Relaxed structures: SnSiO4

Biaxial strain was applied to SnSiO4 in the (001) plane. Positive strain is tensile. Indices refer to the conventional cell of the ordered crystal (Pmn21). The atoms and the rest of the lattice relaxed, so that the only stress is the imposed one.

SnSiO4 (Pmn21), -1% biaxial strain in the (001) plane, relaxed in PBE (Quantum ESPRESSO):
{"group": "Pmn2_1", "cell": {"a": 2.956, "b": 9.093, "c": 4.522}, "sites": [["O", "2a", 0, 0.0199, 0.6982], ["O", "2a", 0, 0.196, 0.3303], ["O", "2a", 0, 0.5352, 0.7025], ["O", "2a", 0, 0.75, 0.2732], ["Si", "2a", 0, 0.8916, 0.9999], ["Sn", "2a", 0, 0.3559, 0.9959]]}

SnSiO4 (Pmn21), -0.5% biaxial strain in the (001) plane, relaxed in PBE (Quantum ESPRESSO):
{"group": "Pmn2_1", "cell": {"a": 2.971, "b": 9.139, "c": 4.498}, "sites": [["O", "2a", 0, 0.0207, 0.7006], ["O", "2a", 0, 0.1951, 0.3287], ["O", "2a", 0, 0.5361, 0.7031], ["O", "2a", 0, 0.7494, 0.272], ["Si", "2a", 0, 0.8916, 0], ["Sn", "2a", 0, 0.3559, 0.9956]]}

SnSiO4 (Pmn21), +0.5% biaxial strain in the (001) plane, relaxed in PBE (Quantum ESPRESSO):
{"group": "Pmn2_1", "cell": {"a": 3.001, "b": 9.231, "c": 4.45}, "sites": [["O", "2a", 0, 0.022, 0.705], ["O", "2a", 0, 0.1937, 0.3261], ["O", "2a", 0, 0.5372, 0.7031], ["O", "2a", 0, 0.7487, 0.2704], ["Si", "2a", 0, 0.8917, 0.0004], ["Sn", "2a", 0, 0.3559, 0.995]]}

SnSiO4 (Pmn21), +1% biaxial strain in the (001) plane, relaxed in PBE (Quantum ESPRESSO):
{"group": "Pmn2_1", "cell": {"a": 3.016, "b": 9.277, "c": 4.427}, "sites": [["O", "2a", 0, 0.0225, 0.707], ["O", "2a", 0, 0.1931, 0.325], ["O", "2a", 0, 0.5377, 0.7029], ["O", "2a", 0, 0.7484, 0.2698], ["Si", "2a", 0, 0.8917, 0.0005], ["Sn", "2a", 0, 0.3559, 0.9947]]}

SnSiO4 (Pmn21), +1% biaxial strain in the (001) plane, other dimensions held, relaxed in PBE (Quantum ESPRESSO):
{"group": "Pmn2_1", "cell": {"a": 3.016, "b": 9.277, "c": 4.474}, "sites": [["O", "2a", 0, 0.0218, 0.7057], ["O", "2a", 0, 0.1937, 0.3275], ["O", "2a", 0, 0.5371, 0.6999], ["O", "2a", 0, 0.7488, 0.2713], ["Si", "2a", 0, 0.8917, 0.0007], ["Sn", "2a", 0, 0.3558, 0.9949]]}
